Relaxed structures: TaNbCN

Films of TaNbCN with (010) faces were cut to different thicknesses. Each has the bulk's composition, and bare surfaces. Indices refer to the conventional cell of the ordered crystal (Cm). The in-plane lattice was held at the bulk's, and all atoms relaxed.

TaNbCN (Cm), relaxed in PBE (GPAW):
{"group": "Cm", "cell": {"a": 7.738, "b": 3.003, "c": 5.199, "beta": 132.08}, "sites": [["C", "2a", 0.0005, 0, 0.6711], ["N", "2a", 0.4993, 0, 0.1617], ["Nb", "2a", 0.2511, 0, 0.5836], ["Ta", "2a", 0.2491, 0.5, 0.0836]]}

The (010) surface of TaNbCN (Cm), 4.5 Å film, relaxed in PBE (GPAW):
12
Lattice="5.7435 0.0013 0 -0.013 5.1989 0 0 0 16.0057" pbc="T T F"
Ta 1.418 0.714 6.633
Nb 4.316 0.754 6.591
C 2.871 4.417 6.635
N 5.722 4.486 6.686
N 2.881 1.726 8.003
C 5.725 1.756 8.003
Nb 1.449 3.481 8.003
Ta 4.289 3.499 8.003
N 5.722 4.486 9.319
Ta 1.418 0.714 9.373
Nb 4.316 0.754 9.415
C 2.871 4.417 9.371

The (010) surface of TaNbCN (Cm), 6.0 Å film, relaxed in PBE (GPAW):
16
Lattice="5.7435 0.0013 0 -0.013 5.1989 0 0 0 17.5086" pbc="T T F"
Ta 1.415 0.722 6.64
Nb 4.318 0.73 6.615
C 2.865 4.444 6.668
N 5.731 4.484 6.732
N 2.868 1.75 7.944
C 5.738 1.721 7.984
Nb 1.435 3.475 7.993
Ta 4.296 3.476 7.996
Ta 1.431 0.876 9.512
Nb 4.313 0.877 9.516
C 2.86 4.32 9.524
N -0.01 4.349 9.565
C -0.001 1.844 10.84
N 2.866 1.884 10.776
Nb 1.44 3.329 10.894
Ta 4.28 3.322 10.869

The (010) surface of TaNbCN (Cm), 7.5 Å film, relaxed in PBE (GPAW):
20
Lattice="5.7435 0.0013 0 -0.013 5.1989 0 0 0 19.0114" pbc="T T F"
Ta 1.407 0.71 6.636
Nb 4.322 0.735 6.599
C 2.87 4.445 6.681
N 5.724 4.487 6.729
C -0.003 1.737 7.958
N 2.869 1.746 7.972
Nb 1.436 3.477 8.009
Ta 4.296 3.475 8.015
Ta 1.439 0.863 9.506
Nb 4.303 0.884 9.506
C 2.864 4.292 9.506
N 5.729 4.34 9.506
N 2.869 1.746 11.04
Nb 1.436 3.477 11.002
Ta 4.296 3.475 10.997
C -0.003 1.737 11.053
C 2.87 4.445 12.33
N 5.724 4.487 12.283
Ta 1.407 0.71 12.375
Nb 4.322 0.735 12.413

The (010) surface of TaNbCN (Cm), 9.0 Å film, relaxed in PBE (GPAW):
24
Lattice="5.7435 0.0013 0 -0.013 5.1989 0 0 0 20.5143" pbc="T T F"
Ta 1.412 0.712 6.638
Nb 4.326 0.73 6.595
C 2.869 4.441 6.676
N 5.726 4.484 6.734
N 2.868 1.75 7.942
C 5.736 1.732 7.953
Nb 1.435 3.475 8.001
Ta 4.292 3.477 7.999
Ta 1.435 0.87 9.527
Nb 4.307 0.885 9.517
C 2.861 4.301 9.494
N 5.732 4.347 9.52
C -0.005 1.701 11.021
N 2.867 1.746 10.994
Nb 1.429 3.484 10.997
Ta 4.3 3.47 10.988
Ta 1.427 0.877 12.515
Nb 4.313 0.876 12.513
N -0.01 4.348 12.572
C 2.858 4.331 12.562
C 0.004 1.841 13.838
N 2.861 1.884 13.78
Nb 1.448 3.328 13.919
Ta 4.278 3.312 13.876
